Hf3TaO (Pm-3m)

This crystal was built from Hf3TaN (Pm-3m) by replacing N by O.

r2SCAN: meta-GGA DFT (our DFT code), gave the structure
HSE06: hybrid DFT (our DFT code), relaxed for itself
PBEsol: plane-wave DFT (our DFT code), relaxed for itself
MACE-MPA-0: machine-learned potential, relaxed for itself

Computing times, on virtual CPUs of a shared Intel Xeon server
Method | k-points | One run
r2SCAN (our DFT code) | 9×9×9 | 68 s on 1 CPU
r2SCAN (VASP) | 9×9×9 | not given
PBEsol (our DFT code) | 9×9×9 | 26 s on 1 CPU
r2SCAN (our DFT code, second run) | 9×9×9 | 22 s on 1 CPU
HSE06 (our DFT code) | 7×7×7 | 48 s on 4 CPUs
MACE-MPA-0 | n/a | under 1 s on 1 CPU
One run is the wall time to compute the 5-atom cell from scratch, at fixed geometry with those k-points, plus any analysis of its bands, orbitals and charges, which differs between methods.

HSE06 tends to make a metal's bands too wide and its moments too large, so a GGA is often nearer to measurement. The density of states is a broadened average over interpolated bands, and can be 20% or more from the value at the Fermi level itself.

Cubic, Pm-3m (No. 221), with a = 4.436 Å
O 1b (1/2, 1/2, 1/2)
Hf 3c (0, 1/2, 1/2)
Ta 1a (0, 0, 0)

Property | r2SCAN | HSE06 | PBEsol | MACE-MPA-0
Formation energy (eV/atom) | −1.078 | −1.028 | −1.037 | −1.053
Volume per atom (Å³) | 17.45 | 17.53 | 17.05 | 17.11
Bulk modulus (GPa) | n/a | 172 | 172 | 202
Density of states at E_F (states/eV per atom) | 0.43 | 0.34 | 0.53 | n/a
Shear modulus (GPa) | n/a | 97 | 88 | 58
Debye temperature from elasticity (K) | n/a | 338 | 319 | 262
Highest phonon at Γ (cm⁻¹) | 480 | 479 | 500 | 449

It has no band gap in r2SCAN, and the states at the Fermi level are mainly Hf d and Ta d. It has none in HSE06 either.

At 0 K, r2SCAN finds no imaginary vibration at the zone centre, though MACE-MPA-0 finds a vibration that is very soft or unstable.